Relaxed structures: Al2PAs

A uniaxial stress strained Al2PAs along [1-100]. Positive strain is tensile. Indices refer to the conventional cell of the ordered crystal (R3m). On the cubic axes of the simpler crystal in which P and As aren't told apart, [1-100] is of the type <211>. The atoms and the rest of the lattice relaxed, so that the only stress is the imposed one.

Al2PAs (R3m), relaxed in r2SCAN+D3(BJ) (VASP):
{"group": "R3m", "cell": {"a": 3.923, "c": 19.227}, "sites": [["Al", "3a", 0, 0, 0.0024], ["Al", "3a", 0, 0, 0.4975], ["As", "3a", 0, 0, 0.8753], ["P", "3a", 0, 0, 0.3747]]}

Al2PAs (R3m), relaxed in PBE+D4 (CP2K):
{"group": "R3m", "cell": {"a": 3.934, "c": 19.29}, "sites": [["Al", "3a", 0, 0, 0.5027], ["Al", "3a", 0, 0, 0.9974], ["As", "3a", 0, 0, 0.1246], ["P", "3a", 0, 0, 0.6253]]}

Al2PAs (R3m), -0.5% uniaxial strain along [1-100], relaxed in PBEsol (VASP):
{"group": "Cm", "cell": {"a": 6.793, "b": 3.948, "c": 6.826, "beta": 109.24}, "sites": [["Al", "2a", 0.0022, 0, 0.0074], ["Al", "2a", 0.4971, 0, 0.4921], ["As", "2a", 0.3757, 0.5, 0.6263], ["P", "2a", 0.375, 0, 0.1242]]}

Al2PAs (R3m), -0.5% uniaxial strain along [1-100], relaxed in r2SCAN+D3(BJ) (VASP):
{"group": "Cm", "cell": {"a": 6.761, "b": 3.93, "c": 6.794, "beta": 109.24}, "sites": [["Al", "2a", 0.0019, 0, 0.0071], ["Al", "2a", 0.4974, 0, 0.4924], ["As", "2a", 0.3759, 0.5, 0.6262], ["P", "2a", 0.3748, 0, 0.1244]]}

Al2PAs (R3m), -0.5% uniaxial strain along [1-100], relaxed in PBE+D4 (CP2K):
{"group": "Cm", "cell": {"a": 6.78, "b": 3.941, "c": 6.816, "beta": 109.23}, "sites": [["Al", "2a", 0.0023, 0, 0.0076], ["Al", "2a", 0.497, 0, 0.4917], ["As", "2a", 0.3757, 0.5, 0.6263], ["P", "2a", 0.375, 0, 0.1243]]}

Al2PAs (R3m), -1% uniaxial strain along [1-100], relaxed in PBEsol (VASP):
{"group": "Cm", "cell": {"a": 6.759, "b": 3.955, "c": 6.822, "beta": 109.02}, "sites": [["Al", "2a", 0.0019, 0, 0.0072], ["Al", "2a", 0.4967, 0, 0.4919], ["As", "2a", 0.376, 0.5, 0.6265], ["P", "2a", 0.3753, 0, 0.1244]]}

Al2PAs (R3m), -1% uniaxial strain along [1-100], relaxed in r2SCAN+D3(BJ) (VASP):
{"group": "Cm", "cell": {"a": 6.727, "b": 3.937, "c": 6.79, "beta": 109.02}, "sites": [["Al", "2a", 0.0016, 0, 0.0069], ["Al", "2a", 0.4971, 0, 0.4922], ["As", "2a", 0.3762, 0.5, 0.6264], ["P", "2a", 0.3751, 0, 0.1245]]}

Al2PAs (R3m), -1% uniaxial strain along [1-100], relaxed in PBE+D4 (CP2K):
{"group": "Cm", "cell": {"a": 6.746, "b": 3.947, "c": 6.812, "beta": 109.0}, "sites": [["Al", "2a", 0.002, 0, 0.0074], ["Al", "2a", 0.4966, 0, 0.4915], ["As", "2a", 0.3761, 0.5, 0.6266], ["P", "2a", 0.3753, 0, 0.1245]]}

Al2PAs (R3m), -1.5% uniaxial strain along [1-100], relaxed in PBEsol (VASP):
{"group": "Cm", "cell": {"a": 6.724, "b": 3.963, "c": 6.819, "beta": 108.78}, "sites": [["Al", "2a", 0.0016, 0, 0.007], ["Al", "2a", 0.4963, 0, 0.4917], ["As", "2a", 0.3764, 0.5, 0.6267], ["P", "2a", 0.3757, 0, 0.1246]]}

Al2PAs (R3m), -1.5% uniaxial strain along [1-100], relaxed in r2SCAN+D3(BJ) (VASP):
{"group": "Cm", "cell": {"a": 6.694, "b": 3.944, "c": 6.786, "beta": 108.79}, "sites": [["Al", "2a", 0.0013, 0, 0.0067], ["Al", "2a", 0.4967, 0, 0.492], ["As", "2a", 0.3766, 0.5, 0.6266], ["P", "2a", 0.3754, 0, 0.1247]]}

Al2PAs (R3m), -1.5% uniaxial strain along [1-100], relaxed in PBE+D4 (CP2K):
{"group": "Cm", "cell": {"a": 6.712, "b": 3.955, "c": 6.808, "beta": 108.77}, "sites": [["Al", "2a", 0.0017, 0, 0.0072], ["Al", "2a", 0.4962, 0, 0.4913], ["As", "2a", 0.3764, 0.5, 0.6268], ["P", "2a", 0.3757, 0, 0.1247]]}

Al2PAs (R3m), -1.5% uniaxial strain along [1-100], other dimensions held, relaxed in PBEsol (VASP):
{"group": "Cm", "cell": {"a": 6.724, "b": 3.941, "c": 6.818, "beta": 109.19}, "sites": [["Al", "2a", 0.0015, 0, 0.007], ["Al", "2a", 0.4964, 0, 0.4916], ["As", "2a", 0.3765, 0.5, 0.6268], ["P", "2a", 0.3755, 0, 0.1245]]}

Al2PAs (R3m), -1.5% uniaxial strain along [1-100], other dimensions held, relaxed in r2SCAN+D3(BJ) (VASP):
{"group": "Cm", "cell": {"a": 6.694, "b": 3.923, "c": 6.786, "beta": 109.19}, "sites": [["Al", "2a", 0.0012, 0, 0.0067], ["Al", "2a", 0.4968, 0, 0.492], ["As", "2a", 0.3767, 0.5, 0.6267], ["P", "2a", 0.3753, 0, 0.1247]]}

Al2PAs (R3m), -1.5% uniaxial strain along [1-100], other dimensions held, relaxed in PBE+D4 (CP2K):
{"group": "Cm", "cell": {"a": 6.712, "b": 3.934, "c": 6.808, "beta": 109.18}, "sites": [["Al", "2a", 0.0016, 0, 0.0073], ["Al", "2a", 0.4963, 0, 0.4913], ["As", "2a", 0.3766, 0.5, 0.6269], ["P", "2a", 0.3756, 0, 0.1246]]}
